Relaxed structures: HfPdCu

Films of HfPdCu were cut with (100) or (110) faces. Each has the bulk's composition, and bare surfaces. The in-plane lattice was held at the bulk's, and all atoms relaxed.

The (100) surface of HfPdCu (I4mm), 8.4 Å film, relaxed in r2SCAN:
15
Lattice="8.3585 0 0 0 3.3786 0 0 0 19.7192" pbc="T T F"
Hf 4.133 1.689 6.552
Cu 7.017 1.689 6.557
Pd 1.443 1.689 6.664
Pd 5.534 0 8.047
Hf 8.341 0 8.15
Cu 2.785 0 8.165
Pd 1.387 1.689 9.86
Hf 4.189 1.689 9.86
Cu 6.918 1.689 9.86
Cu 2.785 0 11.554
Hf 8.341 0 11.569
Pd 5.534 0 11.672
Pd 1.443 1.689 13.055
Hf 4.133 1.689 13.167
Cu 7.017 1.689 13.162

The (100) surface of HfPdCu (I4mm), 8.4 Å film, relaxed in PBEsol:
15
Lattice="8.3046 0 0 0 3.3595 0 0 0 19.7192" pbc="T T F"
Hf 4.11 1.68 6.564
Cu 6.97 1.68 6.572
Pd 1.431 1.68 6.686
Pd 5.501 0 8.064
Cu 2.768 0 8.179
Hf 8.285 0 8.166
Pd 1.382 1.68 9.86
Hf 4.161 1.68 9.86
Cu 6.869 1.68 9.86
Cu 2.768 0 11.541
Hf 8.285 0 11.553
Pd 5.501 0 11.655
Pd 1.431 1.68 13.034
Cu 6.97 1.68 13.148
Hf 4.11 1.68 13.156

The (110) surface of HfPdCu (I4mm), 9.5 Å film, relaxed in r2SCAN:
12
Lattice="4.8139 0.0016 0 -2.3727 4.1474 0 0 0 20.1268" pbc="T T F"
Hf 3.61 2.065 6.473
Cu 1.19 0.68 6.556
Pd 1.223 3.452 6.627
Hf 0.021 0.012 8.86
Pd 2.457 1.406 8.859
Cu 0.026 2.767 8.862
Cu 1.212 0.693 11.265
Hf -1.165 2.086 11.266
Pd 1.271 3.479 11.267
Pd 2.409 1.378 13.5
Cu 0.003 2.754 13.57
Hf 2.423 4.139 13.654

The (110) surface of HfPdCu (I4mm), 9.5 Å film, relaxed in PBEsol:
12
Lattice="4.7838 0 0 -2.3592 4.1239 0 0 0 20.1268" pbc="T T F"
Hf 3.586 2.052 6.493
Cu 1.182 0.676 6.572
Pd 1.214 3.431 6.646
Hf 0.021 0.012 8.868
Pd 2.439 1.395 8.865
Cu 0.026 2.752 8.874
Cu 1.206 0.69 11.253
Hf -1.158 2.074 11.259
Pd 1.259 3.457 11.262
Pd 2.394 1.369 13.481
Cu 0.003 2.738 13.555
Hf 2.407 4.114 13.634
